Relaxed structures: In7GaSe4S4

One point defect at a time was put into In7GaSe4S4: In vacancy (site 2 of 7); In vacancy (site 3 of 7); Se interstitial. The perfect cell has 32 atoms. Its lattice was held, and the atoms relaxed.

In7GaSe4S4 (P1), relaxed in rVV10:
32
Lattice="0.0007 7.9691 0.0002 -1.3147 -3.9845 6.7936 16.8824 -1.9908 -0.2348" pbc="T T T"
In 15.227 0.012 0.703
In 15.227 3.996 0.703
In 6.742 -0.007 1.228
In 6.742 3.977 1.228
In 1.133 2.002 1.436
In 1.134 5.986 1.436
S 13.871 -1.98 1.606
S 13.871 2.005 1.606
In 9.493 -0.007 1.77
In 9.494 3.977 1.77
Se 5.25 1.984 2.181
Se 5.25 5.968 2.181
Se 2.249 0.01 2.836
Se 2.249 3.994 2.836
Se 10.506 -2.001 3.269
Se 10.506 1.983 3.269
In 14.624 -1.98 4.068
In 14.625 2.004 4.068
In 6.225 -2.003 4.695
In 6.225 1.982 4.695
In 0.515 0.01 4.875
In 0.515 3.995 4.875
Se 13.072 -3.971 4.957
Se 13.072 0.013 4.957
Ga 8.872 -2.003 5.199
Ga 8.872 1.982 5.2
S 4.819 -3.995 5.544
S 4.819 -0.011 5.544
S 1.427 -1.982 6.22
S 1.427 2.002 6.221
S 9.643 -3.996 6.414
S 9.644 -0.012 6.414

A neutral In vacancy (site 2 of 7) in In7GaSe4S4 (P1), 32-atom cell, spin-polarized, relaxed in rVV10:
31
Lattice="0.0007 7.9691 0.0002 -1.3147 -3.9845 6.7936 16.8824 -1.9908 -0.2348" pbc="T T T"
S 7.062 3.979 -0.089
In 15.232 0.009 0.612
In 15.221 3.998 0.597
In 9.265 3.972 1.288
In 1.147 1.994 1.393
In 1.139 5.99 1.385
S 13.866 -1.981 1.508
In 6.477 -0.007 1.547
S 13.878 2.004 1.514
In 9.329 -0.007 1.596
Se 5.312 -2.121 2.529
Se 5.312 2.103 2.531
Se 2.288 0.004 2.78
Se 2.259 3.996 2.78
Se 10.288 -2.131 2.963
Se 10.299 2.109 2.965
In 14.609 -1.983 3.968
In 14.619 2.008 3.976
In 0.513 0.006 4.797
Se 13.047 0.014 4.842
In 0.522 3.992 4.815
Se 13.051 -3.971 4.867
In 6.199 -2.012 4.984
In 6.203 1.999 4.984
Ga 8.878 -2.077 5.08
Ga 8.88 2.06 5.079
S 4.759 -3.993 5.818
S 1.42 -1.979 6.162
S 9.708 -0.012 6.186
S 1.421 1.994 6.159
S 9.707 -3.993 6.366

A neutral In vacancy (site 3 of 7) in In7GaSe4S4 (P1), 32-atom cell, relaxed in rVV10:
31
Lattice="0.0007 7.9691 0.0002 -1.3147 -3.9845 6.7936 16.8824 -1.9908 -0.2348" pbc="T T T"
In 0.999 5.977 0.856
In 14.886 0.005 0.96
In 6.719 0.008 1.227
In 0.894 1.993 1.153
In 6.752 3.979 1.24
In 9.491 0.001 1.787
In 9.536 3.975 1.793
S 13.799 -2.005 1.919
S 13.807 2.021 1.919
Se 5.209 1.999 2.169
Se 5.227 5.972 2.16
Se 2.059 -0.091 2.42
Se 2.056 4.074 2.422
Se 10.54 -1.981 3.282
Se 10.549 1.97 3.29
In 14.618 -1.997 4.26
In 14.618 2.013 4.262
In 0.561 -0.089 4.639
In 0.562 4.08 4.642
In 6.22 -1.994 4.672
In 6.215 1.99 4.676
Se 13.016 -3.975 5.135
Ga 8.876 -1.993 5.184
Ga 8.875 1.981 5.185
S 4.818 -3.983 5.531
S 4.829 -0.007 5.547
S 1.516 1.995 5.853
S 1.462 -1.988 6.116
Se 14.15 0.007 6.178
S 9.608 -3.991 6.414
S 9.643 -0.007 6.407

A neutral Se interstitial in In7GaSe4S4 (P1), 32-atom cell, relaxed in rVV10:
33
Lattice="0.0007 7.9691 0.0002 -1.3147 -3.9845 6.7936 16.8824 -1.9908 -0.2348" pbc="T T T"
Se 11.318 0.854 -0.136
In 15.268 0.17 0.767
In 15.26 4.148 0.758
In 6.654 0.037 1.065
In 6.631 4.023 1.087
In 1.162 2.133 1.443
In 1.157 6.115 1.433
In 9.392 0.161 1.648
In 9.37 4.036 1.584
S 13.942 2.165 1.713
S 14.003 -1.828 1.763
Se 5.129 6.029 1.994
Se 5.171 2.019 2.057
Se 2.228 0.136 2.862
Se 2.235 4.127 2.859
Se 10.393 -1.92 3.035
Se 10.355 2.112 3.176
In 14.645 -1.819 4.23
In 14.613 2.138 4.182
In 6.05 -2.038 4.503
In 6.105 2.003 4.575
Ga 8.687 -2.025 4.834
In 0.535 0.143 4.93
In 0.512 4.122 4.909
Se 13.065 -3.821 5.028
Se 13.017 0.159 5.036
Ga 8.728 1.844 5.032
S 4.726 -0.017 5.403
S 4.665 3.97 5.407
S 9.377 -0.188 6.149
S 1.462 -1.862 6.239
S 1.468 2.144 6.235
S 10.202 2.591 6.606
